Computed properties of LaTi2MgC (P4/mmm)

LaTi2MgC was modelled from Ti3AlC (Pm-3m) by replacing 33.3% of the Ti by La in an ordered pattern, then replacing Al by Mg.

r2SCAN: meta-GGA DFT (our DFT code), gave the structure
HSE06: hybrid DFT (our DFT code), relaxed for itself
PBEsol: plane-wave DFT (our DFT code), relaxed for itself

Computing times, on virtual CPUs of a shared AMD EPYC server
Method | k-points | One run
r2SCAN (our DFT code) | 9×9×8 | 34 s on 1 CPU
PBEsol (our DFT code) | 9×9×8 | 25 s on 1 CPU
r2SCAN+SOC (VASP) | 9×9×8 | not given
r2SCAN (our DFT code, second run) | 9×9×8 | 17 s on 1 CPU
SCAN+rVV10 (VASP) | 9×9×8 | not given
HSE06 (our DFT code) | 7×7×7 | 30 s on 4 CPUs
PBEsol+DMFT (w2dynamics) | 10×10×8 | not given
One run is the wall time to compute the 5-atom cell from scratch, at fixed geometry with those k-points, plus any analysis of its bands, orbitals and charges, which differs between methods. DMFT's k-points and times are for primitive cells, which can have fewer atoms, and one run covers its bands and all the iterations of its loop.

A machine-learned potential finds that this structure, once disturbed, distorts and gains at least 32 meV per atom. The formation energy's elemental references include diamond-cubic C. HSE06 tends to make a metal's bands too wide and its moments too large, so a GGA is often nearer to measurement. The density of states is a broadened average over interpolated bands, and can be 20% or more from the value at the Fermi level itself.

The crystal is tetragonal (P4/mmm). Its primitive cell in POSCAR format:
LaTi2MgC
1.0
0 0 -4.3657
0 -4.3657 0
-5.1673 0 0
C Mg La Ti
1 1 1 2
Direct
0.5 0.5 0.5
0 0 0
0.5 0.5 0
0.5 0 0.5
0 0.5 0.5

Property | Method and value
Formation energy (eV/atom) | r2SCAN gives −0.043, HSE06 gives −0.008, PBEsol gives −0.003
Volume per atom (Å³) | r2SCAN gives 19.70, HSE06 gives 19.47, PBEsol gives 19.05
Bulk modulus (GPa) | HSE06 gives 95, PBEsol gives 92
Density of states at E_F (states/eV per atom) | r2SCAN gives 1.09, HSE06 gives 0.75, PBEsol gives 1.25
Shear modulus (GPa) | HSE06 gives 50, PBEsol gives 47
Debye temperature from elasticity (K) | HSE06 gives 405, PBEsol gives 394

It has no band gap in r2SCAN, and the states at the Fermi level are mainly Ti d. It has none in HSE06 either. WC in the program GPAW has no result, as it didn't converge within the allowed steps. Dynamical mean-field theory (PBEsol+DMFT in w2dynamics; U = 3.7 eV and J = 0.57 eV on Ti d; no 4f states) describes the paramagnet at 600 K. Such results depend on U and J. The paramagnet is a Fermi liquid. It has a mass enhancement of 1.3 and no large unscreened d moment.

At 0 K, r2SCAN finds no imaginary vibration at the zone centre, though HSE06 finds it unstable, with imaginary vibration at the zone centre (down to 66i cm⁻¹).